Relaxed structures: HfTi3Si4

The amount of As in HfTi3Si4 was varied, by putting it in place of one Si atom (site 7 of 8) in cells of 32 and 16 atoms. In each cell the atoms and the lattice relaxed.

HfTi3Si4 (Pm), relaxed in PBEsol (VASP):
{"group": "Pm", "cell": {"a": 6.558, "b": 3.657, "c": 10.061, "beta": 90.06}, "sites": [["Hf", "1a", 0.6773, 0, 0.8148], ["Hf", "1b", 0.8261, 0.5, 0.5634], ["Si", "1a", 0.0415, 0, 0.1752], ["Si", "1a", 0.0603, 0, 0.6797], ["Si", "1a", 0.5303, 0, 0.5674], ["Si", "1a", 0.5422, 0, 0.0776], ["Si", "1b", 0.4486, 0.5, 0.9329], ["Si", "1b", 0.4496, 0.5, 0.4227], ["Si", "1b", 0.9561, 0.5, 0.317], ["Si", "1b", 0.9714, 0.5, 0.8268], ["Ti", "1a", 0.1729, 0, 0.4326], ["Ti", "1a", 0.179, 0, 0.9388], ["Ti", "1a", 0.6752, 0, 0.3144], ["Ti", "1b", 0.319, 0.5, 0.185], ["Ti", "1b", 0.3287, 0.5, 0.687], ["Ti", "1b", 0.8218, 0.5, 0.0645]]}

As substituting for Si (site 7 of 8) in HfTi3Si4 (Pm), 6.25% As, relaxed in PBEsol (VASP):
32
Lattice="0 -7.3352 0 6.5549 -3.6676 0.0065 0.0099 3.6676 10.0701" pbc="T T T"
Ti 1.18 -7.332 0.632
Ti 1.18 -3.67 0.632
Si 2.941 -5.501 0.678
Si 2.945 -1.834 0.676
Si 6.368 -5.501 1.748
Si 6.364 -9.169 1.751
Hf 4.441 -7.335 1.866
Hf 4.441 -3.668 1.866
Ti 2.157 -5.501 3.152
Si 0.398 -3.668 3.23
Ti 2.157 -1.834 3.152
Si 0.398 0 3.23
Si 3.481 -7.336 4.353
Hf 5.404 -5.501 4.372
Si 3.481 -3.667 4.353
Hf 5.418 -1.834 4.403
Ti 1.143 -3.679 5.715
Ti 1.143 0.011 5.715
Si 2.95 -5.501 5.802
Si 2.951 -1.834 5.8
As 6.24 -5.501 6.853
Ti 4.415 -3.652 6.91
Si 6.269 -1.834 6.889
Ti 4.415 -0.016 6.91
Ti 2.12 -5.501 8.201
Ti 2.09 -1.834 8.2
Si 0.311 -3.713 8.35
Si 0.311 0.045 8.35
Si 3.563 -3.666 9.296
Si 3.563 -0.002 9.296
Ti 5.406 -5.501 9.415
Ti 5.393 -1.834 9.431

As substituting for Si (site 7 of 8) in HfTi3Si4 (Pm), 12.5% As, relaxed in PBEsol (VASP):
16
Lattice="0 -3.6784 0 -6.5571 0 -0.0118 -0.0179 0 -10.0781" pbc="T T T"
Si -3.625 -1.839 -9.41
Ti -5.382 0 -9.438
Si -0.206 -1.839 -8.336
Hf -2.128 0 -8.222
Ti -4.417 -1.839 -6.933
Si -6.175 0 -6.852
Hf -1.171 -1.839 -5.711
Si -3.092 0 -5.739
Ti -5.422 0 -4.37
Si -3.623 -1.839 -4.298
As -0.337 -1.839 -3.22
Ti -2.179 0 -3.173
Ti -4.457 -1.839 -1.891
Si -6.222 0 -1.688
Si -3.002 0 -0.78
Ti -1.161 -1.839 -0.66
